Relaxed structures: In2Ga2P3As

One point defect at a time was put into In2Ga2P3As: Ga-on-P antisite (site 3 of 6); P vacancy (site 6 of 6); Ga-on-As antisite (next to 3 Ga and 1 In). The perfect cell has 32 atoms. Its lattice was held, and the atoms relaxed.

A neutral Ga-on-P antisite (site 3 of 6) in In2Ga2P3As (Pm), 32-atom cell, spin-polarized, relaxed in r2SCAN:
32
Lattice="0 -8.0913 0 7.0229 -4.0457 0.0034 -2.3347 4.0457 13.2665" pbc="T T T"
In 6.994 -8.091 0.038
In 6.994 -4.046 0.038
Ga 3.499 -2.023 0.109
Ga 3.511 -6.068 0.154
P 1.264 -2.023 0.848
P 4.57 -8.117 0.908
P 1.258 -6.068 0.858
P 4.57 -4.02 0.908
Ga 4.658 -8.166 3.263
Ga 4.658 -3.971 3.263
In 1.191 -6.068 3.384
In 1.185 -2.023 3.37
P 5.759 -10.114 4.128
P 2.483 -8.089 4.224
Ga 5.659 -6.068 4.186
P 2.483 -4.048 4.224
Ga 5.805 -2.023 6.522
Ga 2.425 -8.084 6.582
Ga 5.794 -6.068 6.57
Ga 2.425 -4.053 6.582
As 0.026 -4.053 7.305
P 3.528 -2.023 7.312
As 0.026 0.007 7.305
P 3.511 -6.068 7.36
In 3.518 -6.068 9.883
In 0 -4.047 9.928
In 3.541 -2.023 9.858
In 0 0.002 9.928
P 4.677 -8.089 10.779
P 4.677 -4.047 10.779
As 1.19 -6.068 10.964
As 1.208 -2.023 10.969

A neutral Ga-on-P antisite (site 3 of 6) in In2Ga2P3As (Pm), 32-atom cell, spin-polarized, relaxed in PBEsol:
32
Lattice="0 -8.0655 0 6.9979 -4.0328 0.0003 -2.3321 4.0328 13.2173" pbc="T T T"
In 6.968 -8.065 0.035
In 6.968 -4.034 0.035
Ga 3.485 -2.016 0.11
Ga 3.5 -6.049 0.157
P 1.256 -2.016 0.85
P 4.555 -8.092 0.9
P 1.25 -6.049 0.856
P 4.555 -4.006 0.9
Ga 4.646 -8.143 3.247
Ga 4.646 -3.955 3.247
In 1.188 -6.049 3.374
In 1.172 -2.016 3.363
P 5.742 -10.082 4.112
P 2.476 -8.065 4.204
Ga 5.628 -6.049 4.163
P 2.476 -4.033 4.204
Ga 5.765 -6.049 6.542
Ga 5.781 -2.016 6.498
Ga 2.415 -8.058 6.557
Ga 2.415 -4.04 6.557
P 3.495 -6.049 7.333
As 0.023 -4.037 7.274
P 3.512 -2.016 7.283
As 0.023 0.004 7.274
In 3.5 -6.049 9.844
In 3.525 -2.016 9.817
In -0.006 -4.034 9.887
In -0.006 0.001 9.887
P 4.655 -8.064 10.736
P 4.655 -4.035 10.736
As 1.179 -6.049 10.921
As 1.199 -2.016 10.927

A neutral P vacancy (site 6 of 6) in In2Ga2P3As (Pm), 32-atom cell, relaxed in r2SCAN:
31
Lattice="0 -8.0913 0 7.0229 -4.0457 0.0034 -2.3347 4.0457 13.2665" pbc="T T T"
Ga 3.928 -6.068 0.06
Ga 3.494 -2.023 0.154
In 0.128 -7.886 0.268
In 0.128 -4.251 0.268
P 1.254 -2.023 0.865
P 4.618 -8.115 0.983
P 4.618 -4.022 0.983
In 1.005 -6.068 2.901
Ga 4.583 -8.074 3.374
Ga 4.583 -4.063 3.374
In 1.186 -2.023 3.4
P 5.681 -10.114 4.072
P 2.345 -7.987 4.133
P 5.723 -6.068 4.119
P 2.345 -4.15 4.133
Ga 2.362 -8.058 6.514
Ga 5.766 -6.068 6.496
Ga 2.362 -4.079 6.514
Ga 5.777 -2.023 6.463
P 3.498 -6.068 7.316
As -0.027 -4.048 7.286
P 3.49 -2.023 7.265
As -0.027 0.003 7.286
In 3.592 -6.068 9.874
In -0.029 -4.075 9.945
In 3.597 -2.023 9.902
In -0.029 0.03 9.945
P 4.692 -8.065 10.928
P 4.692 -4.072 10.928
As 1.204 -2.023 10.95
As 1.241 -6.068 10.968

A neutral P vacancy (site 6 of 6) in In2Ga2P3As (Pm), 32-atom cell, relaxed in PBEsol:
31
Lattice="0 -8.0655 0 6.9979 -4.0328 0.0003 -2.3321 4.0328 13.2173" pbc="T T T"
Ga 3.883 -6.049 0.072
Ga 3.483 -2.016 0.16
In 0.127 -7.852 0.266
In 0.127 -4.247 0.266
P 1.241 -2.016 0.858
P 4.608 -8.094 0.979
P 4.608 -4.004 0.979
In 1.004 -6.049 2.88
Ga 4.57 -8.049 3.361
Ga 4.57 -4.049 3.361
In 1.183 -2.016 3.385
P 5.667 -10.082 4.05
P 2.333 -7.957 4.111
P 5.706 -6.049 4.098
P 2.333 -4.141 4.111
Ga 5.758 -2.016 6.437
Ga 2.353 -8.034 6.489
Ga 5.743 -6.049 6.468
Ga 2.353 -4.064 6.489
P 3.477 -2.016 7.234
P 3.484 -6.049 7.285
As -0.028 -4.035 7.26
As -0.028 0.002 7.26
In 3.578 -6.049 9.83
In -0.038 -4.066 9.908
In 3.576 -2.016 9.864
In -0.038 0.033 9.908
P 4.667 -8.04 10.89
As 1.237 -6.049 10.928
P 4.667 -4.058 10.89
As 1.188 -2.016 10.905

A neutral Ga-on-As antisite (next to 3 Ga and 1 In) in In2Ga2P3As (Pm), 32-atom cell, relaxed in r2SCAN:
32
Lattice="0 -8.0913 0 7.0229 -4.0457 0.0034 -2.3347 4.0457 13.2665" pbc="T T T"
In 7.007 -8.091 0.045
In 6.999 -4.046 0.037
Ga 3.525 -6.076 0.178
Ga 3.525 -2.016 0.178
P 4.597 -8.091 0.946
P 1.263 -6.072 0.864
P 1.263 -2.019 0.864
P 4.59 -4.046 0.954
Ga 4.65 -8.091 3.298
Ga 4.644 -4.046 3.331
In 1.159 -6.073 3.392
In 1.159 -2.019 3.392
P 5.711 -10.101 4.094
P 5.711 -6.081 4.094
P 2.46 -8.091 4.22
P 2.441 -4.046 4.215
Ga 5.765 -6.051 6.452
Ga 5.765 -2.04 6.452
Ga 2.463 -8.091 6.556
Ga 2.392 -4.046 6.558
P 3.51 -6.054 7.324
As -0.008 -4.046 7.283
P 3.51 -2.037 7.324
Ga 0.014 0 7.318
In 3.542 -6.051 9.879
In 0.01 -4.046 9.94
In 3.542 -2.041 9.879
In 0.053 0 9.89
P 4.677 -8.091 10.771
P 4.718 -4.046 10.792
As 1.213 -6.069 11.005
As 1.213 -2.023 11.005

A neutral Ga-on-As antisite (next to 3 Ga and 1 In) in In2Ga2P3As (Pm), 32-atom cell, relaxed in PBEsol:
32
Lattice="0 -8.0655 0 6.9979 -4.0328 0.0003 -2.3321 4.0328 13.2173" pbc="T T T"
In 6.982 -8.066 0.046
In 6.974 -4.033 0.035
Ga 3.514 -6.056 0.179
Ga 3.514 -2.01 0.179
P 4.583 -8.066 0.936
P 1.257 -6.053 0.862
P 4.576 -4.033 0.948
P 1.257 -2.013 0.862
Ga 4.639 -8.066 3.281
Ga 4.631 -4.033 3.319
In 1.154 -6.055 3.382
In 1.154 -2.01 3.382
P 5.692 -10.069 4.078
P 5.692 -6.062 4.078
P 2.456 -8.066 4.198
P 2.431 -4.033 4.197
Ga 5.744 -6.032 6.432
Ga 5.744 -2.034 6.432
Ga 2.445 -8.066 6.529
Ga 2.385 -4.033 6.537
P 3.496 -6.036 7.296
As -0.01 -4.033 7.257
P 3.496 -2.03 7.296
Ga 0.022 0 7.277
In 3.521 -6.033 9.836
In 3.521 -2.033 9.836
In 0.028 0 9.836
In 0.006 -4.033 9.9
P 4.655 -8.066 10.729
P 4.689 -4.033 10.754
As 1.198 -6.058 10.96
As 1.198 -2.007 10.96
